Relaxed structures: Ba3Hf2ZrO9

One point defect at a time was put into Ba3Hf2ZrO9: O vacancy (next to 1 Hf and 1 Zr); Ba vacancy (site 1 of 2); Ba vacancy (site 2 of 2). The perfect cell has 45 atoms. Its lattice was held, and the atoms relaxed.

Ba3Hf2ZrO9 (P-3m1), relaxed in r2SCAN+D3(BJ)-ATM:
{"group": "P-3m1", "cell": {"a": 5.909, "c": 7.237}, "sites": [["Ba", "1a", 0, 0, 0], ["Ba", "2d", "1/3", "2/3", 0.3336], ["Hf", "2d", "1/3", "2/3", 0.8344], ["O", "3e", 0, 0.5, 0], ["O", "6i", 0.1674, 0.3347, 0.6676], ["Zr", "1b", 0, 0, 0.5]]}

A neutral O vacancy (next to 1 Hf and 1 Zr) in Ba3Hf2ZrO9 (P-3m1), 45-atom cell, relaxed in r2SCAN:
44
Lattice="2.9602 -5.1272 -7.251 -5.9204 0 -7.251 2.9602 5.1272 -7.251" pbc="T T T"
Zr 0.001 0.002 -18.126
O -1.486 -0.859 -16.912
O 1.508 -0.83 -16.914
O -0.008 1.73 -16.911
O -1.474 -2.56 -14.515
O 1.479 -2.56 -14.505
Ba -0.001 -0.002 -14.501
O 2.958 0.003 -14.498
Ba 5.919 0 -14.499
O -1.49 2.575 -14.517
Hf -0.009 -3.415 -13.31
Hf -2.96 1.709 -13.301
Hf 2.968 1.707 -13.293
O -1.475 -4.267 -12.094
Ba -2.959 -1.709 -12.085
O 0.001 -1.717 -12.097
Ba 2.96 -1.706 -12.084
O -1.471 0.864 -12.11
O 1.485 0.856 -12.092
O 4.426 0.856 -12.079
O -2.954 3.41 -12.087
Ba -0.004 3.417 -12.082
Zr -0.002 -0.001 -10.879
Ba -0.001 -3.417 -9.67
O 2.973 -3.429 -9.658
O -1.51 -0.852 -9.67
O 1.47 -0.889 -9.666
Ba -2.96 1.712 -9.671
O 0.002 1.716 -9.66
Ba 2.96 1.706 -9.669
O 1.504 4.261 -9.648
Hf 2.959 -1.711 -8.453
Hf -2.956 -1.711 -8.447
Hf 0.002 3.419 -8.449
O 1.478 -2.564 -7.25
O -2.973 0 -7.266
Ba 0.002 0.002 -7.254
O 2.953 0.001 -7.257
O -1.481 -2.553 -7.242
O 1.464 2.557 -7.23
O -1.491 0.852 -4.853
O 0.014 -1.716 -4.824
O 1.501 0.842 -4.819
Zr -0.006 0.004 -3.631

A neutral O vacancy (next to 1 Hf and 1 Zr) in Ba3Hf2ZrO9 (P-3m1), 45-atom cell, relaxed in PBEsol:
44
Lattice="2.9452 -5.1013 -7.2143 -5.8904 0 -7.2143 2.9452 5.1013 -7.2143" pbc="T T T"
Zr 0.001 0.002 -18.035
O -1.477 -0.853 -16.828
O 1.506 -0.817 -16.831
O -0.011 1.723 -16.829
O -1.491 2.567 -14.452
O -1.464 -2.545 -14.442
O 1.472 -2.547 -14.431
Ba -0.002 -0.004 -14.427
O 2.94 0.004 -14.426
Ba 5.889 0 -14.425
Hf -0.009 -3.398 -13.242
Hf -2.946 1.7 -13.233
Hf 2.952 1.699 -13.225
O -1.455 0.86 -12.057
O -1.467 -4.246 -12.031
Ba -2.945 -1.7 -12.023
O 0.004 -1.709 -12.034
Ba 2.945 -1.693 -12.024
O 4.401 0.849 -12.015
O 1.476 0.852 -12.03
O -2.935 3.392 -12.022
Ba -0.006 3.399 -12.02
Zr -0.003 -0.001 -10.825
Ba -0.003 -3.399 -9.622
O 2.964 -3.418 -9.607
O 1.456 -0.894 -9.619
O -1.51 -0.842 -9.629
Ba -2.947 1.702 -9.622
O 0.003 1.706 -9.613
Ba 2.946 1.698 -9.623
O 1.509 4.234 -9.592
Hf -2.946 -1.7 -8.408
Hf 2.944 -1.702 -8.411
Hf 0.003 3.402 -8.407
O 1.47 -2.552 -7.214
O -1.476 -2.532 -7.207
O -2.962 0.002 -7.232
Ba 0.002 0.002 -7.219
O 2.933 0.002 -7.222
O 1.448 2.543 -7.183
O 0.019 -1.708 -4.794
O -1.478 0.84 -4.826
O 1.502 0.831 -4.784
Zr -0.004 0.003 -3.611

A neutral O vacancy (next to 1 Hf and 1 Zr) in Ba3Hf2ZrO9 (P-3m1), 45-atom cell, relaxed in r2SCAN+D3(BJ)-ATM:
44
Lattice="2.9546 -5.1176 -7.2375 -5.9093 0 -7.2375 2.9546 5.1176 -7.2375" pbc="T T T"
Zr 0 0.002 -18.093
O -1.483 -0.857 -16.881
O 1.506 -0.827 -16.882
O -0.01 1.728 -16.881
O -1.471 -2.555 -14.486
O 1.477 -2.555 -14.478
Ba -0.001 -0.001 -14.474
O 2.952 0.003 -14.472
Ba 5.908 0 -14.47
O -1.49 2.572 -14.493
Hf -0.007 -3.409 -13.284
Hf -2.955 1.706 -13.276
Hf 2.961 1.704 -13.269
O -1.472 -4.259 -12.071
Ba -2.953 -1.706 -12.064
O 0.001 -1.714 -12.073
Ba 2.954 -1.703 -12.061
O -1.467 0.863 -12.089
O 1.482 0.855 -12.07
O 4.417 0.853 -12.058
O -2.948 3.403 -12.064
Ba -0.003 3.411 -12.059
Zr -0.002 -0.001 -10.859
Ba -0.001 -3.411 -9.652
O -1.508 -0.85 -9.653
Ba -2.953 1.71 -9.652
Ba 2.954 1.701 -9.651
O 2.969 -3.424 -9.639
O 1.467 -0.888 -9.648
O 0.002 1.713 -9.642
O 1.503 4.251 -9.628
Hf -2.955 -1.706 -8.435
Hf 2.954 -1.708 -8.437
Hf 0.002 3.413 -8.433
O -2.968 0.001 -7.253
O 1.474 -2.559 -7.237
O -1.48 -2.547 -7.23
Ba 0.001 0.001 -7.24
O 2.947 0.001 -7.244
O 1.459 2.552 -7.215
O 0.015 -1.714 -4.814
O -1.486 0.849 -4.842
O 1.5 0.84 -4.809
Zr -0.002 0.001 -3.621

A neutral Ba vacancy (site 1 of 2) in Ba3Hf2ZrO9 (P-3m1), 45-atom cell, spin-polarized, relaxed in r2SCAN:
{"group": "R-3", "cell": {"a": 10.254, "c": 21.753}, "sites": [["Ba", "6c", 0, 0, 0.3327], ["Ba", "18f", 0.0002, 0.6662, 0.1106], ["Hf", "18f", 0.0007, 0.6713, 0.9456], ["O", "9e", 0, 0.5, 0], ["O", "18f", 0.0019, 0.8264, 0.8845], ["O", "18f", 0.0031, 0.8356, 0.2234], ["O", "18f", 0.0033, 0.1694, 0.4443], ["O", "18f", 0.0115, 0.5065, 0.3334], ["Zr", "3b", 0, 0, 0.5], ["Zr", "6c", 0, 0, 0.1642]]}

A neutral Ba vacancy (site 1 of 2) in Ba3Hf2ZrO9 (P-3m1), 45-atom cell, spin-polarized, relaxed in PBEsol:
{"group": "R-3", "cell": {"a": 10.203, "c": 21.643}, "sites": [["Ba", "6c", 0, 0, 0.3325], ["Ba", "18f", 0.0003, 0.3346, 0.8893], ["Hf", "18f", 0.0009, 0.671, 0.9455], ["O", "9e", 0, 0.5, 0], ["O", "18f", 0.0024, 0.826, 0.884], ["O", "18f", 0.0043, 0.8368, 0.2236], ["O", "18f", 0.0047, 0.1701, 0.4444], ["O", "18f", 0.0126, 0.5069, 0.3333], ["Zr", "3b", 0, 0, 0.5], ["Zr", "6c", 0, 0, 0.1644]]}

A neutral Ba vacancy (site 1 of 2) in Ba3Hf2ZrO9 (P-3m1), 45-atom cell, spin-polarized, relaxed in r2SCAN+D3(BJ)-ATM:
{"group": "R-3", "cell": {"a": 10.235, "c": 21.712}, "sites": [["Ba", "6c", 0, 0, 0.3328], ["Ba", "18f", 0.0002, 0.6663, 0.1106], ["Hf", "18f", 0.0007, 0.6713, 0.9456], ["O", "9e", 0, 0.5, 0], ["O", "18f", 0.0019, 0.8264, 0.8845], ["O", "18f", 0.0031, 0.8357, 0.2234], ["O", "18f", 0.0035, 0.1695, 0.4443], ["O", "18f", 0.0115, 0.5065, 0.3334], ["Zr", "3b", 0, 0, 0.5], ["Zr", "6c", 0, 0, 0.1642]]}

A neutral Ba vacancy (site 2 of 2) in Ba3Hf2ZrO9 (P-3m1), 45-atom cell, spin-polarized, relaxed in r2SCAN:
{"group": "R3", "cell": {"a": 10.254, "c": 21.753}, "sites": [["Ba", "3a", 0, 0, 0.2226], ["Ba", "3a", 0, 0, 0.8883], ["Ba", "9b", 0.0002, 0.6671, 0.9995], ["Ba", "9b", 0.0009, 0.3336, 0.7785], ["Hf", "3a", 0, 0, 0.0553], ["Hf", "3a", 0, 0, 0.3905], ["Hf", "3a", 0, 0, 0.7197], ["Hf", "9b", 0.0042, 0.3369, 0.2774], ["O", "9b", 0.0001, 0.4997, 0.5559], ["O", "9b", 0.002, 0.8282, 0.4394], ["O", "9b", 0.0027, 0.8367, 0.7783], ["O", "9b", 0.0032, 0.1687, 0.0003], ["O", "9b", 0.0119, 0.5058, 0.8892], ["O", "9b", 0.1607, 0.4924, 0.3378], ["O", "9b", 0.1668, 0.0031, 0.3324], ["O", "9b", 0.168, 0.1649, 0.1107], ["O", "9b", 0.1711, 0.3454, 0.5558], ["Zr", "9b", 0.0007, 0.6722, 0.5009]]}

A neutral Ba vacancy (site 2 of 2) in Ba3Hf2ZrO9 (P-3m1), 45-atom cell, spin-polarized, relaxed in PBEsol:
{"group": "R3", "cell": {"a": 10.203, "c": 21.643}, "sites": [["Ba", "3a", 0, 0, 0.2228], ["Ba", "3a", 0, 0, 0.888], ["Ba", "9b", 0.0002, 0.3348, 0.4451], ["Ba", "9b", 0.001, 0.6675, 0.9996], ["Hf", "3a", 0, 0, 0.0554], ["Hf", "3a", 0, 0, 0.3905], ["Hf", "3a", 0, 0, 0.7198], ["Hf", "9b", 0.004, 0.3365, 0.2774], ["O", "9b", 0.0001, 0.4999, 0.5558], ["O", "9b", 0.0025, 0.8275, 0.439], ["O", "9b", 0.004, 0.8376, 0.7786], ["O", "9b", 0.0046, 0.1694, 0.0003], ["O", "9b", 0.0131, 0.5063, 0.889], ["O", "9b", 0.1602, 0.4913, 0.3382], ["O", "9b", 0.167, 0.0043, 0.3322], ["O", "9b", 0.1689, 0.1644, 0.1107], ["O", "9b", 0.172, 0.3466, 0.5559], ["Zr", "9b", 0.0009, 0.6718, 0.5009]]}

A neutral Ba vacancy (site 2 of 2) in Ba3Hf2ZrO9 (P-3m1), 45-atom cell, spin-polarized, relaxed in r2SCAN+D3(BJ)-ATM:
{"group": "R3", "cell": {"a": 10.235, "c": 21.712}, "sites": [["Ba", "3a", 0, 0, 0.555], ["Ba", "3a", 0, 0, 0.8892], ["Ba", "9b", 0.0002, 0.6671, 0.6661], ["Ba", "9b", 0.0009, 0.3336, 0.4452], ["Hf", "3a", 0, 0, 0.0572], ["Hf", "3a", 0, 0, 0.3863], ["Hf", "3a", 0, 0, 0.722], ["Hf", "9b", 0.0042, 0.3369, 0.9441], ["O", "9b", 0.0001, 0.4997, 0.2226], ["O", "9b", 0.002, 0.8282, 0.106], ["O", "9b", 0.0028, 0.8368, 0.445], ["O", "9b", 0.0033, 0.1688, 0.6669], ["O", "9b", 0.0119, 0.5058, 0.5559], ["O", "9b", 0.1607, 0.4923, 0.0045], ["O", "9b", 0.1668, 0.0032, 0.999], ["O", "9b", 0.1681, 0.1648, 0.7774], ["O", "9b", 0.1711, 0.3454, 0.2225], ["Zr", "9b", 0.0007, 0.6722, 0.1676]]}
